Computed properties of Cs3GaF6 (R-3)

The starting structure is a calculated one from the Alexandria database (agm003269486).

Our DFT code relaxed the cell in HSE06, with our DFT code's soft PAW datasets, plane waves to 420 eV, Gaussian smearing of 0.02 eV. That geometry also served for r2SCAN+SOC (our DFT code) and the hybrid HISS+SOC (our DFT code). A copy was also relaxed with r2SCAN (our DFT code).

Computing times, on virtual CPUs of a shared AMD EPYC server
Method | k-points | One run
HSE06 (our DFT code) | 5×5×5 | 48 s on 4 CPUs
HSE06 (VASP) | 3×3×3 | not given
r2SCAN (our DFT code) | 5×5×5 | 43 s on 1 CPU
r2SCAN+SOC (our DFT code) | 5×5×5 | 51 s on 2 CPUs
HISS+SOC (our DFT code) | 3×3×3 | 3 min on 2 CPUs
One run is the wall time to compute the 10-atom cell from scratch, at fixed geometry with those k-points, plus any analysis of its bands, orbitals and charges, which differs between methods. Semilocal runs correct the energies, forces and stresses of HSE06 (VASP) for a coarse k-mesh, and a single run's time leaves them out.

HISS is a doubly range-separated hybrid on PBE, with exact exchange only at middle range.

Trigonal, R-3 (No. 148, hexagonal axes), with a = 6.782 Å, c = 15.967 Å
F 18f (0.2599, 0.4089, 0.0975)
Ga 3b (0, 0, 1/2)
Cs 3a (0, 0, 0), 6c (0, 0, 0.2546)

Ga has 6 F at 1.91 Å.

Method | Band gap (eV) | Formation energy (eV/atom) | Volume per atom (Å³) | Harmonic-mean electron mass (m_e)
HSE06 | 8.08 | −2.897 | 21.20 | n/a
r2SCAN | 6.99 | −3.043 | 20.69 | 0.443
r2SCAN+SOC | 6.83 | n/a | n/a | 0.448
HISS+SOC | 9.07 | n/a | n/a | n/a

In HSE06 the gap is indirect; the conduction edge is mainly Cs s, Ga s and F s.

A sample of this composition has been made, with a cell that fits Fddd (Morrison et al., 2023).

At 0 K, PBEsol in our DFT code finds almost no stiffness against one strain.